Cu2GeO3 (Cc)

The starting structure is a calculated one from the Open Quantum Materials Database.

The DFT code relaxed the cell in HSE06, with the DFT code's soft PAW datasets, plane waves to 420 eV, Gaussian smearing of 0.02 eV. A copy was also relaxed with r2SCAN and the machine-learned potential MACE-MPA-0.

Computing times, on virtual CPUs of a shared AMD EPYC server
Method | k-points | One run
HSE06 | 6×6×5 | 1.9 min on 6 CPUs
r2SCAN | 6×6×5 | 2.2 min on 1 CPU
r2SCAN+D3(BJ) | 6×6×5 | 75 s on 1 CPU
HISS | 3×3×3 | 2.1 min on 1 CPU
MACE-MPA-0 | n/a | under 1 s on 1 CPU
One run is the wall time to compute the 12-atom cell from scratch, at fixed geometry with those k-points, plus any analysis of its bands, orbitals and charges, which differs between methods. Semilocal runs correct the energies, forces and stresses of HISS for a coarse k-mesh, and a single run's time leaves them out.

Property | Method and value
Band gap (eV) | HSE06 gives 1.69, r2SCAN gives 0.33
Formation energy (eV/atom) | HSE06 gives −0.972, r2SCAN gives −0.984, MACE-MPA-0 gives −1.016
Volume per atom (Å³) | HSE06 gives 12.89, r2SCAN gives 12.43, MACE-MPA-0 gives 13.00
Bulk modulus (GPa) | MACE-MPA-0 gives 66
Harmonic-mean electron mass (m_e) | r2SCAN gives 0.704
Harmonic-mean hole mass (m_e) | r2SCAN gives 3.55

In HSE06 the gap is indirect. The hybrid HISS in a DFT program disagrees on the band gap, giving 2.53 eV. The force field rigid-ion Morse has no result, as it relaxes the crystal to another structure.

At 0 K, PBEsol in a DFT program finds no imaginary vibration at the zone centre.

data_Cu2GeO3
_symmetry_space_group_name_H-M 'Cc'
_symmetry_Int_Tables_number 9
_cell_length_a 5.735
_cell_length_b 10.555
_cell_length_c 5.399
_cell_angle_alpha 90
_cell_angle_beta 108.77
_cell_angle_gamma 90
loop_
_atom_site_label
_atom_site_fract_x
_atom_site_fract_y
_atom_site_fract_z
O1 0.4071 0.0365 0.1844
O2 0.3985 0.2261 0.5523
O3 0.3485 0.4203 0.1018
Cu1 0.0816 0.1159 0.9679
Cu2 0.4078 0.6914 0.3585
Ge1 0.0303 0.4173 0.0231

Ge has 4 O at 1.72 to 1.80 Å.